Relaxed structures: PbSnTe2

Films of PbSnTe2 with (11-20) faces were cut to different thicknesses. Each has the bulk's composition, and bare surfaces. Indices refer to the conventional cell of the ordered crystal (R-3m). On the cubic axes of the simpler crystal in which Sn and Pb aren't told apart, (11-20) is of the type {110}. The in-plane lattice was held at the bulk's, and all atoms relaxed.

The (11-20) surface of PbSnTe2 (R-3m), 4.6 Å film, relaxed in PBE (GPAW):
8
Lattice="7.9363 0.0004 0 -2.6392 7.4741 0 0 0 15.2937" pbc="T T F"
Te 1.268 1.826 6.477
Te 4.029 5.649 6.477
Sn -1.32 3.737 6.847
Pb 3.968 0 6.858
Sn 0 0 8.447
Pb 2.649 3.737 8.436
Te 5.349 1.912 8.816
Te -0.052 5.563 8.816

The (11-20) surface of PbSnTe2 (R-3m), 6.9 Å film, relaxed in PBE (GPAW):
12
Lattice="7.9363 0.0004 0 -2.6392 7.4741 0 0 0 17.5874" pbc="T T F"
Pb 3.968 0 6.626
Te 1.247 1.832 6.601
Te 4.05 5.642 6.601
Sn -1.32 3.737 6.702
Sn 0 0 8.794
Te 5.327 1.865 8.794
Pb 2.649 3.737 8.794
Te -0.03 5.609 8.794
Sn -1.32 3.737 10.885
Pb 3.968 0 10.962
Te 1.247 1.832 10.986
Te 4.05 5.642 10.986

The (11-20) surface of PbSnTe2 (R-3m), 9.2 Å film, relaxed in PBE (GPAW):
16
Lattice="7.9363 0.0004 0 -2.6392 7.4741 0 0 0 19.8811" pbc="T T F"
Te 1.262 1.84 6.387
Te 4.035 5.635 6.387
Pb 3.968 0 6.727
Sn -1.32 3.737 6.785
Sn 0 0 8.376
Pb 2.649 3.737 8.4
Te 5.335 1.879 8.746
Te -0.038 5.595 8.746
Te 1.282 1.858 11.136
Te 4.015 5.616 11.136
Pb 3.968 0 11.481
Sn -1.32 3.737 11.505
Sn 0 0 13.096
Pb 2.649 3.737 13.154
Te 5.355 1.898 13.494
Te -0.058 5.577 13.494
